Computed properties of YPd7Si2 (I4/mmm)

The starting structure is a calculated one from the Alexandria database (agm005869305).

Method
Our DFT code relaxed the cell in r2SCAN, with our DFT code's soft PAW datasets, plane waves to 500 eV, Gaussian smearing of 0.1 eV. That geometry also served for the hybrid HSE12 (our DFT code). A copy was also relaxed with PBEsol (our DFT code) and the machine-learned potential SevenNet-l3i5.

Computing times, on virtual CPUs of a shared AMD EPYC server
Method | k-points | One run
r2SCAN (our DFT code) | 8×8×8 | 75 s on 1 CPU
r2SCAN (VASP) | 8×8×8 | not given
PBEsol (our DFT code) | 8×8×8 | 51 s on 1 CPU
r2SCAN+D3(BJ) (our DFT code) | 8×8×8 | 54 s on 1 CPU
HSE06 (our DFT code) | 8×8×8 | 45 s on 16 CPUs
HSE12 (our DFT code) | 8×8×8 | 49 s on 16 CPUs
SevenNet-l3i5 | n/a | under 1 s on 1 CPU
One run is the wall time to compute the 10-atom cell from scratch, at fixed geometry with those k-points, plus any analysis of its bands, orbitals and charges, which differs between methods.

HSE12 tends to make a metal's bands too wide and its moments too large, so a GGA is often nearer to measurement. HSE12 is a refit of the screened hybrid HSE06, with more exact exchange. The density of states is a broadened average over interpolated bands, and can be 20% or more from the value at the Fermi level itself.

Structure
The crystal is tetragonal (I4/mmm). Its primitive cell in extended XYZ format, in Å:
10
Lattice="0 -4.0035 0 -4.0035 0 0 2.0018 -2.0018 -10.0101" pbc="T T T"
Si -2.002 -2.002 -3.516
Si 0 -4.004 -6.494
Y 0 0 0
Pd -2.002 -2.002 0
Pd -2.002 -4.004 -5.005
Pd 0 -2.002 -5.005
Pd -2.002 -4.004 -7.848
Pd 0 -2.002 -2.162
Pd 0 -2.002 -7.848
Pd -2.002 -4.004 -2.162

Properties
Property | r2SCAN | PBEsol | SevenNet-l3i5 | HSE12
Formation energy (eV/atom) | −0.776 | −0.784 | −0.774 | n/a
Volume per atom (Å³) | 16.04 | 15.71 | 16.57 | n/a
Bulk modulus (GPa) | n/a | 167 | 152 | n/a
Density of states at E_F (states/eV per atom) | 0.28 | 0.29 | n/a | 0.22
Shear modulus (GPa) | n/a | 56 | 48 | n/a
Debye temperature from elasticity (K) | n/a | 327 | 306 | n/a
Highest phonon at Γ (cm⁻¹) | n/a | 382 | 365 | n/a

It has no band gap in r2SCAN. It has none in HSE06 or HSE12 either.

Stability
At 0 K, PBEsol finds no imaginary vibration at the zone centre.